TiWCAs (P-6m2)

This crystal was modelled from TiNbCAs (P-6m2) by replacing Nb by W.

Method
r2SCAN: meta-GGA DFT (our DFT code), gave the structure
HSE06: hybrid DFT (our DFT code), relaxed for itself

Computing times, on virtual CPUs of a shared AMD EPYC server
Method | k-points | One run
r2SCAN (our DFT code) | 14×14×4 | 62 s on 1 CPU
SCAN (VASP) | 14×14×4 | not given
r2SCAN-L (VASP) | 14×14×4 | not given
HSE06 (our DFT code) | 11×11×3 | 44 s on 6 CPUs
One run is the wall time to compute the 8-atom cell from scratch, at fixed geometry with those k-points, plus any analysis of its bands, orbitals and charges, which differs between methods.

The formation energy's elemental references include diamond-cubic C. The resistivity is only the part that phonons cause in a perfect, ordered crystal, by the Boltzmann equation with harmonic phonons and no thermal expansion. In tests, half of 74 compounds measured 1.1 to 2 times r2SCAN's value, or 1.2 to 2.1 times PBEsol's, in part from their defects. A quarter measured more, carbides often several times as much, and a few about a third less than was computed. Spin-orbit coupling is left out, and can matter with W: in tests with Ta, W, Re, Ir and Pt, leaving it out put the resistivity 4 to 36% low. With a mean free path under about 3 nm a real metal's resistivity begins to saturate. That is left out, and may be why PBEsol puts titanium's and vanadium's about 25% high. Vanadium's is 60% high in r2SCAN, which makes its coupling too strong. The mean over directions is the inverse of the mean conductivity, and is near a polycrystal's value. HSE06 tends to make a metal's bands too wide and its moments too large, so a GGA is often nearer to measurement.

Structure
data_TiWCAs
_symmetry_space_group_name_H-M 'P-6m2'
_symmetry_Int_Tables_number 187
_cell_length_a 3.213
_cell_length_b 3.213
_cell_length_c 11.79
_cell_angle_alpha 90
_cell_angle_beta 90
_cell_angle_gamma 120
loop_
_atom_site_label
_atom_site_fract_x
_atom_site_fract_y
_atom_site_fract_z
C1 0.3333 0.6667 0.2516
Ti1 0.6667 0.3333 0.3467
As1 0.6667 0.3333 0
As2 0 0 0.5
W1 0 0 0.1596

Properties
Property | Method and value
Formation energy (eV/atom) | r2SCAN gives −0.554, HSE06 gives −0.545
Volume per atom (Å³) | r2SCAN gives 13.18, HSE06 gives 12.95
Resistivity from phonons at 300 K (mean over directions), in μΩ cm | r2SCAN gives 58.0

It has no band gap in r2SCAN, and the states at the Fermi level are mainly W d and Ti d. It has none in HSE06 either. rVV10 in the program VASP disagrees on the formation energy, giving −0.390 eV/atom.

Stability
At 0 K, r2SCAN finds no imaginary vibration in a supercell of 400 atoms.